Relaxed structures: CeOsSi3

Films of CeOsSi3 with (100) faces were cut to different thicknesses. Each has the bulk's composition, and bare surfaces. The in-plane lattice was held at the bulk's, and all atoms relaxed.

CeOsSi3 (I4mm), relaxed in r2SCAN:
{"group": "I4mm", "cell": {"a": 4.194, "c": 9.98}, "sites": [["Ce", "2a", 0, 0, 0.9993], ["Os", "2a", 0, 0, 0.6608], ["Si", "2a", 0, 0, 0.4269], ["Si", "4b", 0, 0.5, 0.2695]]}

CeOsSi3 (I4mm), relaxed in PBEsol:
{"group": "I4mm", "cell": {"a": 4.164, "c": 9.936}, "sites": [["Ce", "2a", 0, 0, 0.0004], ["Os", "2a", 0, 0, 0.6597], ["Si", "2a", 0, 0, 0.4256], ["Si", "4b", 0, 0.5, 0.2702]]}

The (100) surface of CeOsSi3 (I4mm), 6.2 Å film, relaxed in r2SCAN:
15
Lattice="9.9805 0 0 0 4.1941 0 0 0 17.1637" pbc="T T F"
Si 7.712 0 6.449
Si 9.161 2.097 6.441
Si 2.678 0 6.458
Os 1.58 2.097 6.552
Ce 5.046 2.097 6.666
Ce 0.077 0 8.582
Si 4.234 0 8.582
Os 6.592 0 8.582
Si 2.632 2.097 8.582
Si 7.746 2.097 8.582
Ce 5.046 2.097 10.498
Os 1.58 2.097 10.612
Si 2.678 0 10.706
Si 7.712 0 10.714
Si 9.161 2.097 10.722

The (100) surface of CeOsSi3 (I4mm), 6.2 Å film, relaxed in PBEsol:
15
Lattice="9.9365 0 0 0 4.1637 0 0 0 17.1637" pbc="T T F"
Si 2.677 0 6.475
Si 7.671 0 6.459
Si 9.108 2.082 6.452
Os 1.561 2.082 6.559
Ce 5.044 2.082 6.692
Ce 0.094 0 8.582
Si 4.194 0 8.582
Os 6.549 0 8.582
Si 2.633 2.082 8.582
Si 7.719 2.082 8.582
Ce 5.044 2.082 10.471
Os 1.561 2.082 10.605
Si 2.677 0 10.688
Si 7.671 0 10.705
Si 9.108 2.082 10.711

The (100) surface of CeOsSi3 (I4mm), 8.3 Å film, relaxed in r2SCAN:
20
Lattice="9.9805 0 0 0 4.1941 0 0 0 19.2455" pbc="T T F"
Si 7.746 0 6.423
Si 9.167 2.097 6.395
Si 2.673 0 6.466
Os 1.57 2.097 6.576
Ce 5.007 2.097 6.716
Ce 0.059 0 8.495
Os 6.593 0 8.536
Si 7.716 2.097 8.544
Si 4.247 0 8.647
Si 2.65 2.097 8.611
Si 7.64 0 10.634
Si 9.238 2.097 10.599
Si 2.726 0 10.702
Os 1.602 2.097 10.71
Ce 5.05 2.097 10.75
Ce 0.016 0 12.53
Os 6.561 0 12.67
Si 2.755 2.097 12.822
Si 7.664 2.097 12.779
Si 4.177 0 12.85

The (100) surface of CeOsSi3 (I4mm), 8.3 Å film, relaxed in PBEsol:
20
Lattice="9.9365 0 0 0 4.1637 0 0 0 19.2455" pbc="T T F"
Si 7.699 0 6.422
Si 9.115 2.082 6.396
Si 2.677 0 6.511
Os 1.551 2.082 6.597
Ce 5.003 2.082 6.756
Ce 0.071 0 8.491
Os 6.552 0 8.527
Si 7.691 2.082 8.536
Si 2.646 2.082 8.629
Si 4.213 0 8.671
Si 7.615 0 10.617
Si 9.181 2.082 10.575
Si 2.723 0 10.71
Os 1.584 2.082 10.718
Ce 5.039 2.082 10.754
Ce 0.035 0 12.49
Os 6.519 0 12.648
Si 7.645 2.082 12.734
Si 4.147 0 12.849
Si 2.731 2.082 12.823

The (100) surface of CeOsSi3 (I4mm), 10.4 Å film, relaxed in r2SCAN:
25
Lattice="9.9805 0 0 0 4.1941 0 0 0 21.3273" pbc="T T F"
Si 2.669 0 6.438
Si 7.721 0 6.436
Si 9.151 2.097 6.428
Os 1.562 2.097 6.534
Ce 5.05 2.097 6.67
Ce 0.038 0 8.535
Si 4.246 0 8.579
Os 6.595 0 8.572
Si 2.652 2.097 8.55
Si 7.714 2.097 8.592
Si 2.688 0 10.664
Si 7.685 0 10.664
Os 1.624 2.097 10.664
Ce 4.991 2.097 10.664
Si 9.281 2.097 10.664
Si 4.246 0 12.749
Si 7.714 2.097 12.736
Ce 0.038 0 12.792
Os 6.595 0 12.756
Si 2.652 2.097 12.777
Ce 5.05 2.097 14.657
Os 1.562 2.097 14.793
Si 2.669 0 14.889
Si 7.721 0 14.892
Si 9.151 2.097 14.899

The (100) surface of CeOsSi3 (I4mm), 10.4 Å film, relaxed in PBEsol:
25
Lattice="9.9365 0 0 0 4.1637 0 0 0 21.3273" pbc="T T F"
Si 9.095 2.082 6.447
Si 2.669 0 6.48
Si 7.671 0 6.452
Os 1.54 2.082 6.555
Ce 5.052 2.082 6.713
Ce 0.05 0 8.543
Si 4.212 0 8.6
Os 6.556 0 8.583
Si 2.649 2.082 8.563
Si 7.69 2.082 8.606
Si 2.684 0 10.664
Si 7.663 0 10.664
Os 1.61 2.082 10.664
Ce 4.979 2.082 10.664
Si 9.23 2.082 10.664
Si 4.212 0 12.728
Os 6.556 0 12.745
Si 7.69 2.082 12.721
Ce 0.05 0 12.785
Si 2.649 2.082 12.764
Ce 5.052 2.082 14.614
Si 2.669 0 14.848
Os 1.54 2.082 14.772
Si 7.671 0 14.875
Si 9.095 2.082 14.88

The (100) surface of CeOsSi3 (I4mm), 12.5 Å film, relaxed in r2SCAN:
30
Lattice="9.9805 0 0 0 4.1941 0 0 0 23.4091" pbc="T T F"
Si 2.669 0 6.448
Si 7.722 0 6.422
Si 9.15 2.097 6.405
Os 1.561 2.097 6.541
Ce 5.037 2.097 6.682
Ce 0.046 0 8.498
Si 4.239 0 8.592
Os 6.589 0 8.553
Si 2.653 2.097 8.564
Si 7.713 2.097 8.571
Si 7.691 0 10.631
Si 9.271 2.097 10.621
Si 2.691 0 10.674
Os 1.617 2.097 10.675
Ce 4.987 2.097 10.692
Os 6.608 0 12.734
Ce 9.978 0 12.718
Si 7.681 2.097 12.735
Si 4.281 0 12.788
Si 2.701 2.097 12.778
Si 2.723 0 14.838
Si 7.643 0 14.845
Si 9.229 2.097 14.817
Os 1.599 2.097 14.856
Ce 5.036 2.097 14.911
Ce 0.047 0 16.727
Os 6.551 0 16.868
Si 4.16 0 17.005
Si 2.731 2.097 16.987
Si 7.659 2.097 16.961

The (100) surface of CeOsSi3 (I4mm), 12.5 Å film, relaxed in PBEsol:
30
Lattice="9.9365 0 0 0 4.1637 0 0 0 23.4091" pbc="T T F"
Si 7.672 0 6.441
Si 9.094 2.082 6.424
Si 2.668 0 6.499
Os 1.539 2.082 6.574
Ce 5.035 2.082 6.733
Ce 0.058 0 8.511
Si 4.204 0 8.625
Os 6.549 0 8.565
Si 2.649 2.082 8.591
Si 7.689 2.082 8.583
Si 7.667 0 10.631
Si 9.22 2.082 10.62
Si 2.688 0 10.692
Os 1.602 2.082 10.69
Ce 4.976 2.082 10.704
Ce 0.008 0 12.705
Os 6.571 0 12.719
Si 7.656 2.082 12.717
Si 4.252 0 12.789
Si 2.699 2.082 12.778
Si 2.721 0 14.826
Si 7.617 0 14.818
Os 1.581 2.082 14.844
Si 9.172 2.082 14.784
Ce 5.026 2.082 14.898
Ce 0.067 0 16.676
Os 6.507 0 16.835
Si 7.637 2.082 16.91
Si 4.126 0 16.985
Si 2.704 2.082 16.968
